Relaxed structures: CoNiSi2

In CoNiSi2, every Si atom was replaced by B or Sn. Each began in the structure of CoNiSi2, and the atoms and the lattice relaxed within its symmetry.

CoNiSi2 (P4/mmm), relaxed in PBE (VASP):
{"group": "P4/mmm", "cell": {"a": 2.8, "c": 5.612}, "sites": [["Co", "1b", 0, 0, 0.5], ["Ni", "1a", 0, 0, 0], ["Si", "2h", 0.5, 0.5, 0.2554]]}

CoNiSi2 (P4/mmm), relaxed in LDA (CP2K):
{"group": "P4/mmm", "cell": {"a": 2.741, "c": 5.517}, "sites": [["Co", "1b", 0, 0, 0.5], ["Ni", "1a", 0, 0, 0], ["Si", "2h", 0.5, 0.5, 0.2548]]}

CoNiSn2 (P4/mmm), spin-polarized, relaxed in LDA (CP2K):
{"group": "P4/mmm", "cell": {"a": 3.092, "c": 6.196}, "sites": [["Co", "1b", 0, 0, 0.5], ["Ni", "1a", 0, 0, 0], ["Sn", "2h", 0.5, 0.5, 0.2526]]}
